Relaxed structures: AuCuO4

Hydrostatic pressure was applied to AuCuO4. The atoms and the lattice relaxed at each pressure.

AuCuO4 (Amm2), unstable to distortion according to a learned potential, relaxed in PBE+D3(BJ) (GPAW) (doubtful):
{"group": "Amm2", "cell": {"a": 4.506, "b": 2.991, "c": 10.044}, "sites": [["Au", "2a", 0, 0, 0.8448], ["Cu", "2b", 0.5, 0, 0.1524], ["O", "2a", 0, 0, 0.2081], ["O", "2a", 0, 0, 0.481], ["O", "2b", 0.5, 0, 0.5352], ["O", "2b", 0.5, 0, 0.7785]]}

AuCuO4 (Amm2), at 1 GPa, relaxed in PBE+D3(BJ) (GPAW) (doubtful):
{"group": "Amm2", "cell": {"a": 4.474, "b": 2.992, "c": 9.949}, "sites": [["Au", "2a", 0, 0, 0.8452], ["Cu", "2b", 0.5, 0, 0.1517], ["O", "2a", 0, 0, 0.2074], ["O", "2a", 0, 0, 0.4828], ["O", "2b", 0.5, 0, 0.5332], ["O", "2b", 0.5, 0, 0.7797]]}

AuCuO4 (Amm2), at 2 GPa, relaxed in PBE+D3(BJ) (GPAW) (doubtful):
{"group": "Amm2", "cell": {"a": 4.447, "b": 2.992, "c": 9.869}, "sites": [["Au", "2a", 0, 0, 0.8456], ["Cu", "2b", 0.5, 0, 0.1511], ["O", "2a", 0, 0, 0.2068], ["O", "2a", 0, 0, 0.4842], ["O", "2b", 0.5, 0, 0.5316], ["O", "2b", 0.5, 0, 0.7807]]}

AuCuO4 (Amm2), at 4 GPa, relaxed in PBE+D3(BJ) (GPAW) (doubtful):
{"group": "Amm2", "cell": {"a": 4.404, "b": 2.992, "c": 9.738}, "sites": [["Au", "2a", 0, 0, 0.8462], ["Cu", "2b", 0.5, 0, 0.1502], ["O", "2a", 0, 0, 0.2057], ["O", "2a", 0, 0, 0.4865], ["O", "2b", 0.5, 0, 0.529], ["O", "2b", 0.5, 0, 0.7823]]}
